Relaxed structures: CsKO

Biaxial strain was applied to CsKO in the (111) plane. Positive strain is tensile. The atoms and the rest of the lattice relaxed, so that the only stress is the imposed one.

CsKO (F-43m), -0.8% biaxial strain in the (111) plane, relaxed in LDA (VASP):
{"group": "R3m", "cell": {"a": 4.625, "c": 11.632}, "sites": [["Cs", "3a", 0, 0, 0.2491], ["K", "3a", 0, 0, 0.7489], ["O", "3a", 0, 0, 0.0019]]}

CsKO (F-43m), +0.8% biaxial strain in the (111) plane, relaxed in LDA (VASP):
{"group": "R3m", "cell": {"a": 4.7, "c": 11.246}, "sites": [["Cs", "3a", 0, 0, 0.7492], ["K", "3a", 0, 0, 0.2493], ["O", "3a", 0, 0, 0.0015]]}

CsKO (F-43m), +1.6% biaxial strain in the (111) plane, relaxed in LDA (VASP):
{"group": "R3m", "cell": {"a": 4.737, "c": 11.096}, "sites": [["Cs", "3a", 0, 0, 0.7484], ["K", "3a", 0, 0, 0.249], ["O", "3a", 0, 0, 0.0026]]}

CsKO (F-43m), +1.6% biaxial strain in the (111) plane, other dimensions held, relaxed in LDA (VASP):
{"group": "R3m", "cell": {"a": 4.737, "c": 11.421}, "sites": [["Cs", "3a", 0, 0, 0.7495], ["K", "3a", 0, 0, 0.2493], ["O", "3a", 0, 0, 0.0012]]}
